BaSnSe2Te (R3m)

BaSnSe2Te was modelled from PbSnSe2Te (R3m; itself made from Sb2Se2Te by substitution) by replacing Pb by Ba.

Method
The geometry is from rVV10 (our DFT code, 420 eV cutoff) under symmetry constraints.

Computing times, on virtual CPUs of a shared Intel Xeon (Granite Rapids) server
Method | k-points | One run
rVV10 (our DFT code) | 11×11×11 | 3.4 min on 1 CPU
r2SCAN+rVV10 (VASP) | 11×11×11 | not given
HSE06 (our DFT code) | 6×6×6 | 4.2 min on 4 CPUs
One run is the wall time to compute the 5-atom cell from scratch, at fixed geometry with those k-points, plus any analysis of its bands, orbitals and charges, which differs between methods.

The cell's proportions changed by 36% as it relaxed. A machine-learned potential finds that this structure, once disturbed, distorts and gains at least 80 meV per atom. The geometry comes from the rVV10 functional, which tends to make lattice constants too large, by up to about 3%.

Structure
data_BaSnSe2Te
_symmetry_space_group_name_H-M 'R3m'
_symmetry_Int_Tables_number 160
_cell_length_a 4.805
_cell_length_b 4.805
_cell_length_c 24.304
_cell_angle_alpha 90
_cell_angle_beta 90
_cell_angle_gamma 120
loop_
_atom_site_label
_atom_site_fract_x
_atom_site_fract_y
_atom_site_fract_z
Se1 0 0 0.9857
Se2 0 0 0.8006
Sn1 0 0 0.5901
Te1 0 0 0.1984
Ba1 0 0 0.3961

Ba has 6 Se at 3.27 to 3.35 Å; Sn has 3 Se at 3.16 and 3 Te at 3.12 Å.

Properties
Method | Formation energy (eV/atom) | Volume per atom (Å³)
rVV10 | −0.777 | 32.39

It has no band gap in rVV10.